Relaxed structures from a DFT study of 2H-MoSe2 (P63/mmc) with Nb on 4.17% of the Mo sites (6.7×10²⁰ cm⁻³); bulk layered crystal, periodic array of neutral dopants, at the undoped r2SCAN+rVV10 lattice

They can include metastable forms, forms that only their symmetry keeps from distorting, and reference structures, such as a clean host or a free molecule. Many lattices were held, and may come from another functional.

A doped cell (23 Mo, 1 Nb and 48 Se atoms), relaxed in r2SCAN+rVV10 on the undoped crystal's lattice:
72
Lattice="9.916 -5.725 0 0 -11.45 0 0 0 -13.0926" pbc="T T T"
Se 3.319 -13.364 -11.48
Se 6.621 -13.362 -11.475
Se 1.689 -10.514 -11.496
Se 4.972 -10.501 -11.48
Se 8.267 -10.485 -11.48
Se 0.003 -7.594 -11.496
Se 3.303 -7.637 -11.474
Se 6.604 -7.639 -11.48
Se 1.657 -4.759 -11.48
Se 4.951 -4.776 -11.48
Se 8.234 -4.79 -11.496
Se 0.003 -1.901 -11.475
Mo 4.969 -12.408 -9.821
Mo 8.264 -12.385 -9.821
Nb 0.003 -9.54 -9.823
Mo 3.327 -9.549 -9.821
Mo 6.615 -9.541 -9.821
Mo 1.659 -6.659 -9.821
Mo 4.954 -6.683 -9.821
Mo 8.251 -6.691 -9.821
Mo 0.004 -3.808 -9.821
Mo 3.308 -3.816 -9.821
Mo 6.596 -3.824 -9.822
Mo 1.672 -0.966 -9.822
Se 3.318 -13.364 -8.162
Se 6.621 -13.362 -8.168
Se 4.972 -10.501 -8.162
Se 8.267 -10.485 -8.162
Se 3.303 -7.637 -8.168
Se 6.605 -7.639 -8.162
Se 1.657 -4.759 -8.161
Se 4.952 -4.776 -8.162
Se 0.004 -1.901 -8.168
Se 1.688 -10.514 -8.148
Se 0.004 -7.596 -8.147
Se 8.235 -4.788 -8.148
Se 4.958 -12.404 -4.934
Se 8.263 -12.404 -4.934
Se 0 -9.541 -4.935
Se 3.305 -9.541 -4.934
Se 6.611 -9.541 -4.933
Se 1.653 -6.679 -4.934
Se 4.958 -6.679 -4.934
Se 8.263 -6.679 -4.934
Se 0 -3.817 -4.934
Se 3.305 -3.816 -4.934
Se 6.611 -3.816 -4.934
Se 1.653 -0.954 -4.934
Mo 6.61 -13.358 -3.274
Mo 1.653 -10.496 -3.275
Mo 4.958 -10.496 -3.274
Mo 8.263 -10.496 -3.274
Mo 0 -7.633 -3.275
Mo 3.306 -7.633 -3.274
Mo 6.61 -7.633 -3.274
Mo 1.653 -4.771 -3.274
Mo 4.958 -4.771 -3.274
Mo 8.263 -4.771 -3.274
Mo 0 -1.908 -3.274
Mo 3.305 -1.908 -3.274
Se 4.958 -12.404 -1.614
Se 8.263 -12.404 -1.615
Se 0 -9.542 -1.614
Se 3.305 -9.541 -1.615
Se 6.611 -9.542 -1.615
Se 1.653 -6.679 -1.615
Se 4.958 -6.679 -1.614
Se 8.263 -6.679 -1.615
Se 0 -3.817 -1.614
Se 3.305 -3.817 -1.614
Se 6.611 -3.816 -1.615
Se 1.653 -0.954 -1.615
